Relaxed structures: In3Ga4AlSb8

In In3Ga4AlSb8, one In atom in 6 (site 1 of 3) was replaced by Sn or Pb. All runs used one cell of 32 atoms, in which the atoms and the lattice relaxed.

In3Ga4AlSb8 (Pm), relaxed in HSE06:
{"group": "Pm", "cell": {"a": 7.72, "b": 4.446, "c": 14.77, "beta": 99.87}, "sites": [["Al", "1a", 0.2456, 0, 0.7461], ["Ga", "1a", 0.5006, 0, 0.4998], ["Ga", "1a", 0.7547, 0, 0.2539], ["Ga", "1a", 0.9994, 0, 0.9998], ["Ga", "1b", 0.0004, 0.5, 0.4998], ["In", "1b", 0.2495, 0.5, 0.2519], ["In", "1b", 0.4994, 0.5, 0.0009], ["In", "1b", 0.7511, 0.5, 0.7483], ["Sb", "1a", 0.0506, 0, 0.1832], ["Sb", "1a", 0.2978, 0, 0.9315], ["Sb", "1a", 0.5495, 0, 0.683], ["Sb", "1a", 0.8149, 0, 0.4392], ["Sb", "1b", 0.0707, 0.5, 0.6829], ["Sb", "1b", 0.3144, 0.5, 0.4443], ["Sb", "1b", 0.5769, 0.5, 0.1946], ["Sb", "1b", 0.8244, 0.5, 0.9408]]}

Sn substituting for In (site 1 of 3) in In3Ga4AlSb8 (Pm), 1 in 6, relaxed in r2SCAN:
32
Lattice="0 -8.9253 0 -7.7688 4.4627 -0.0032 2.5836 4.4627 -14.5531" pbc="T T T"
Ga 2.583 0.012 -14.55
In -1.308 2.231 -14.515
Ga 2.583 4.451 -14.55
In -1.335 6.694 -14.528
Sb -5.274 0.004 -11.886
Sb -5.274 4.459 -11.886
Sb -1.201 -2.231 -11.708
Sb -1.204 2.231 -11.697
Ga 0.025 -4.461 -10.855
In -3.895 -2.231 -10.893
Ga 0.025 -0.001 -10.855
In -3.897 2.231 -10.891
Sb 0.015 -4.458 -8.156
Sb 0.015 -0.005 -8.156
Sb -3.894 -2.231 -8.075
Sb -3.896 2.231 -8.081
Ga -2.58 0.006 -7.329
Ga -6.469 2.231 -7.315
Ga 1.292 2.231 -7.326
Ga -2.58 4.457 -7.329
Sb -2.703 -4.426 -4.638
Sb -6.35 -2.231 -4.643
Sb -2.703 -0.036 -4.638
Sb -6.392 2.231 -4.64
Al -5.211 0.021 -3.672
Sn -1.279 2.231 -3.681
Al -5.211 4.441 -3.672
In -1.248 -2.231 -3.64
Sb -5.286 -4.454 -0.985
Sb -5.286 -0.009 -0.985
Sb -1.225 -6.694 -0.835
Sb -1.219 -2.231 -0.845

Sn substituting for In (site 1 of 3) in In3Ga4AlSb8 (Pm), 1 in 6, relaxed in PBEsol:
32
Lattice="0 -8.8958 0 -7.7291 4.4479 -0.0032 2.5704 4.4479 -14.4797" pbc="T T T"
Ga 2.57 0.013 -14.477
Ga 2.57 4.435 -14.477
In -1.329 6.672 -14.457
In -1.302 2.224 -14.438
Sb -5.246 0.005 -11.824
Sb -5.246 4.443 -11.824
Sb -1.196 -2.224 -11.649
Sb -1.196 2.224 -11.636
Ga 0.023 -4.445 -10.804
In -3.879 -2.224 -10.837
Ga 0.023 -0.003 -10.804
In -3.877 2.224 -10.837
Sb 0.016 -4.442 -8.118
Sb 0.016 -0.006 -8.118
Sb -3.873 -2.224 -8.028
Sb -3.876 2.224 -8.04
Ga 1.29 -2.224 -7.28
Ga -2.564 0.007 -7.298
Ga 1.28 2.224 -7.293
Ga -2.564 4.441 -7.298
Sb -2.685 -4.405 -4.619
Sb -6.323 -2.224 -4.621
Sb -2.685 -0.042 -4.619
Sb -6.356 2.224 -4.621
Al -5.186 0.021 -3.652
Sn -1.279 2.224 -3.658
Al -5.186 4.427 -3.652
In -1.236 -2.224 -3.618
Sb -5.256 -4.438 -0.975
Sb -5.256 -0.01 -0.975
Sb -1.216 -6.672 -0.822
Sb -1.214 -2.224 -0.836

Sn substituting for In (site 1 of 3) in In3Ga4AlSb8 (Pm), 1 in 6, relaxed in HSE06:
32
Lattice="0 -8.9255 0 -7.7656 4.4627 -0.0102 2.5693 4.4627 -14.5405" pbc="T T T"
In -1.324 2.231 -14.514
In -1.334 6.694 -14.53
Sb -5.279 0.003 -11.882
Sb -5.279 4.459 -11.882
Sb -1.211 -2.231 -11.711
Sb -1.22 2.231 -11.697
Ga 0.011 -4.462 -10.854
In -3.902 -2.231 -10.902
Ga 0.011 0 -10.854
In -3.908 2.231 -10.891
Sb 0.005 -4.461 -8.15
Sb 0.005 -0.001 -8.15
Sb -3.895 -2.231 -8.088
Sb -3.9 2.231 -8.083
Ga 1.289 -2.231 -7.296
Ga -2.59 0.003 -7.316
Ga 1.291 2.231 -7.306
Ga -2.59 4.46 -7.316
Sb -2.713 -4.425 -4.628
Sb -6.326 -2.231 -4.631
Sb -2.713 -0.037 -4.628
Sb -6.4 2.231 -4.628
Al -5.211 0.022 -3.665
Sn -1.272 2.231 -3.696
Al -5.211 4.441 -3.665
In -1.263 -2.231 -3.635
Sb -5.28 -4.458 -0.981
Sb -5.28 -0.005 -0.981
Sb -1.219 -6.694 -0.849
Sb -1.222 -2.231 -0.842
Ga -0.005 -4.453 -0.003
Ga -0.005 -0.009 -0.003

Pb substituting for In (site 1 of 3) in In3Ga4AlSb8 (Pm), 1 in 6, relaxed in r2SCAN:
32
Lattice="0 -8.9435 0 -7.7715 4.4717 -0.014 2.5641 4.4717 -14.5823" pbc="T T T"
In -1.333 2.236 -14.551
Ga -5.204 4.488 -14.573
In -1.351 6.708 -14.554
Ga -5.204 8.928 -14.573
Sb -5.286 -0.001 -11.907
Sb -5.286 4.473 -11.907
Sb -1.213 -2.236 -11.731
Sb -1.219 2.236 -11.728
Ga 0.008 -4.472 -10.877
In -3.908 -2.236 -10.929
Ga 0.008 0 -10.877
In -3.914 2.236 -10.916
Sb 0.002 -4.469 -8.172
Sb 0.002 -0.003 -8.172
Sb -3.906 -2.236 -8.128
Sb -3.909 2.236 -8.103
Ga -2.603 -0.004 -7.357
Ga -2.603 4.476 -7.357
Ga 1.285 -2.236 -7.322
Ga 1.29 2.236 -7.35
Sb -2.739 -4.391 -4.681
Sb -6.3 -2.236 -4.692
Sb -2.739 -0.081 -4.681
Sb -6.407 2.236 -4.657
In -1.266 -2.236 -3.651
Al -5.223 0.018 -3.696
Pb -1.283 2.236 -3.693
Al -5.223 4.454 -3.696
Sb -5.287 -4.466 -0.996
Sb -5.287 -0.005 -0.996
Sb -1.21 -6.708 -0.769
Sb -1.218 -2.236 -0.845

Pb substituting for In (site 1 of 3) in In3Ga4AlSb8 (Pm), 1 in 6, relaxed in PBEsol:
32
Lattice="0 -8.9044 0 -7.7395 4.4522 -0.0073 2.5661 4.4522 -14.51" pbc="T T T"
In -1.313 2.226 -14.472
Ga -5.172 4.467 -14.496
In -1.336 6.678 -14.48
Ga -5.172 8.889 -14.496
Sb -5.257 0 -11.841
Sb -5.257 4.452 -11.841
Sb -1.199 -2.226 -11.671
Sb -1.206 2.226 -11.664
In -3.882 -2.226 -10.873
In -3.888 2.226 -10.859
Ga 0.016 -4.453 -10.822
Ga 0.016 0 -10.822
Sb 0.009 -4.449 -8.131
Sb -3.884 -2.226 -8.08
Sb 0.009 -0.003 -8.131
Sb -3.887 2.226 -8.059
Ga 1.286 -2.226 -7.292
Ga -2.583 -0.003 -7.322
Ga 1.289 2.226 -7.319
Ga -2.583 4.455 -7.322
Sb -2.722 -4.369 -4.655
Sb -6.263 -2.226 -4.664
Sb -2.722 -0.083 -4.655
Sb -6.378 2.226 -4.633
Al -5.197 0.023 -3.665
Pb -1.268 2.226 -3.677
Al -5.197 4.43 -3.665
In -1.252 -2.226 -3.627
Sb -5.265 -4.444 -0.979
Sb -5.265 -0.008 -0.979
Sb -1.211 -6.678 -0.767
Sb -1.215 -2.226 -0.837

Pb substituting for In (site 1 of 3) in In3Ga4AlSb8 (Pm), 1 in 6, relaxed in HSE06:
32
Lattice="0 -8.924 0 -7.7696 4.462 -0.0136 2.5644 4.462 -14.5898" pbc="T T T"
In -1.334 -2.231 -14.571
Ga 2.559 0.006 -14.569
In -1.329 2.231 -14.566
Ga 2.559 4.456 -14.569
Sb -5.285 0 -11.915
Sb -5.285 4.462 -11.915
Sb -1.212 -2.231 -11.752
Sb -1.226 2.231 -11.743
Ga 0.006 -4.464 -10.879
In -3.901 -2.231 -10.95
Ga 0.006 0.002 -10.879
In -3.914 2.231 -10.92
Sb -0.003 -4.462 -8.171
Sb -3.903 -2.231 -8.154
Sb -0.003 0 -8.171
Sb -3.909 2.231 -8.11
Ga -6.466 6.693 -7.355
Ga 1.284 -2.231 -7.312
Ga -2.61 -0.009 -7.341
Ga -2.61 4.471 -7.341
Sb -2.753 -4.385 -4.669
Sb -6.242 -2.231 -4.687
Sb -2.753 -0.077 -4.669
Sb -6.42 2.231 -4.645
In -1.285 -2.231 -3.653
Al -5.22 0.026 -3.682
Pb -1.247 2.231 -3.741
Al -5.22 4.436 -3.682
Sb -5.286 -4.46 -0.986
Sb -5.286 -0.002 -0.986
Sb -1.212 -6.693 -0.812
Sb -1.219 -2.231 -0.849
